Relaxed structures: Ga3NP2

In Ga3NP2, one N atom in 4 was replaced by C, O or As. All runs used one cell of 24 atoms, in which the atoms and the lattice relaxed.

Ga3NP2 (P3m1), relaxed in LDA (CP2K):
{"group": "P3m1", "cell": {"a": 3.618, "c": 8.89}, "sites": [["Ga", "1a", 0, 0, 0.974], ["Ga", "1b", "1/3", "2/3", 0.3347], ["Ga", "1c", "2/3", "1/3", 0.6956], ["N", "1c", "2/3", "1/3", 0.9147], ["P", "1a", 0, 0, 0.2361], ["P", "1b", "1/3", "2/3", 0.595]]}

C substituting for N in Ga3NP2 (P3m1), 1 in 4, relaxed in PBEsol (VASP):
{"group": "P3m1", "cell": {"a": 7.21, "c": 9.081}, "sites": [["C", "1a", 0, 0, 0.0855], ["Ga", "1a", 0, 0, 0.3014], ["Ga", "1b", "1/3", "2/3", 0.0278], ["Ga", "1c", "2/3", "1/3", 0.6566], ["Ga", "3d", 0.0026, 0.5013, 0.2979], ["Ga", "3d", 0.1665, 0.333, 0.6659], ["Ga", "3d", 0.3246, 0.1623, 0.0281], ["N", "3d", 0.0021, 0.5011, 0.0849], ["P", "1b", "1/3", "2/3", 0.7684], ["P", "1c", "2/3", "1/3", 0.4015], ["P", "3d", 0.167, 0.3341, 0.4105], ["P", "3d", 0.3381, 0.1691, 0.7656]]}

C substituting for N in Ga3NP2 (P3m1), 1 in 4, relaxed in LDA (CP2K):
{"group": "P3m1", "cell": {"a": 7.169, "c": 9.024}, "sites": [["C", "1a", 0, 0, 0.0855], ["Ga", "1a", 0, 0, 0.3016], ["Ga", "1b", "1/3", "2/3", 0.0276], ["Ga", "1c", "2/3", "1/3", 0.657], ["Ga", "3d", 0.0024, 0.5012, 0.2985], ["Ga", "3d", 0.1665, 0.3329, 0.6659], ["Ga", "3d", 0.3248, 0.1624, 0.0278], ["N", "3d", 0.002, 0.501, 0.0847], ["P", "1b", "1/3", "2/3", 0.7682], ["P", "1c", "2/3", "1/3", 0.4018], ["P", "3d", 0.167, 0.3339, 0.4103], ["P", "3d", 0.3379, 0.169, 0.7656]]}

O substituting for N in Ga3NP2 (P3m1), 1 in 4, relaxed in PBEsol (VASP):
24
Lattice="7.4823 -0.085 0.0335 -3.8147 6.4373 -0.0335 0.0405 -0.0234 8.8463" pbc="T T T"
Ga 4.954 3.489 0.117
Ga 1.908 3.178 0.265
Ga 3.701 6.282 0.265
Ga -0.021 6.361 0.302
N -2.093 5.353 0.744
N 3.631 2.223 0.778
N 1.89 5.258 0.754
O 0.42 1.872 0.856
Ga 0.098 2.058 2.742
Ga 3.735 2.113 2.729
Ga -1.946 5.317 2.695
Ga 1.815 5.301 2.697
P 5.622 1.022 3.543
P -0.058 4.229 3.509
P 1.934 0.998 3.633
P 3.659 4.237 3.624
Ga 5.608 0.987 5.906
Ga 3.667 4.232 5.937
Ga -0.035 4.258 5.873
Ga 1.906 1.013 5.957
P 5.559 3.139 6.743
P 3.765 -0.06 6.796
P 7.476 -0.054 6.801
P 1.8 3.161 6.767

O substituting for N in Ga3NP2 (P3m1), 1 in 4, relaxed in LDA (CP2K):
24
Lattice="7.432 -0.0824 0.0313 -3.7874 6.3951 -0.0313 0.0379 -0.0219 8.7966" pbc="T T T"
Ga 4.945 3.454 0.122
Ga 1.892 3.159 0.261
Ga 3.674 6.246 0.261
Ga -0.032 6.328 0.295
N 1.875 5.227 0.75
N -2.069 5.322 0.741
O 0.412 1.863 0.845
N 3.608 2.2 0.772
Ga 0.088 2.05 2.724
Ga 3.708 2.099 2.718
Ga -1.932 5.285 2.687
Ga 1.804 5.268 2.686
P 5.581 1.016 3.525
P -0.057 4.205 3.494
P 1.913 0.997 3.609
P 3.636 4.21 3.603
Ga -0.034 4.232 5.842
Ga 1.891 1.009 5.919
Ga 5.57 0.983 5.874
Ga 3.645 4.205 5.904
P 1.79 3.142 6.728
P 5.525 3.12 6.705
P 3.737 -0.057 6.754
P 7.426 -0.052 6.759

As substituting for N in Ga3NP2 (P3m1), 1 in 4, relaxed in PBEsol (VASP):
{"group": "P3m1", "cell": {"a": 7.413, "c": 9.049}, "sites": [["As", "1a", 0, 0, 0.0824], ["Ga", "1a", 0, 0, 0.3448], ["Ga", "1b", "1/3", "2/3", 0.0242], ["Ga", "1c", "2/3", "1/3", 0.6489], ["Ga", "3d", 0.168, 0.336, 0.6718], ["Ga", "3d", 0.3722, 0.1861, 0.0183], ["Ga", "3d", 0.5004, 0.0008, 0.302], ["N", "3d", 0.505, 0.0099, 0.0846], ["P", "1b", "1/3", "2/3", 0.7688], ["P", "1c", "2/3", "1/3", 0.3944], ["P", "3d", 0.1718, 0.3436, 0.4119], ["P", "3d", 0.3428, 0.1714, 0.7567]]}

As substituting for N in Ga3NP2 (P3m1), 1 in 4, relaxed in LDA (CP2K):
{"group": "P3m1", "cell": {"a": 7.368, "c": 8.995}, "sites": [["As", "1a", 0, 0, 0.0824], ["Ga", "1a", 0, 0, 0.3445], ["Ga", "1b", "1/3", "2/3", 0.0244], ["Ga", "1c", "2/3", "1/3", 0.6489], ["Ga", "3d", 0.1681, 0.3363, 0.6719], ["Ga", "3d", 0.3717, 0.1858, 0.0179], ["Ga", "3d", 0.5003, 0.0006, 0.3026], ["N", "3d", 0.5046, 0.0093, 0.0845], ["P", "1b", "1/3", "2/3", 0.769], ["P", "1c", "2/3", "1/3", 0.3944], ["P", "3d", 0.1717, 0.3433, 0.412], ["P", "3d", 0.3427, 0.1714, 0.7566]]}
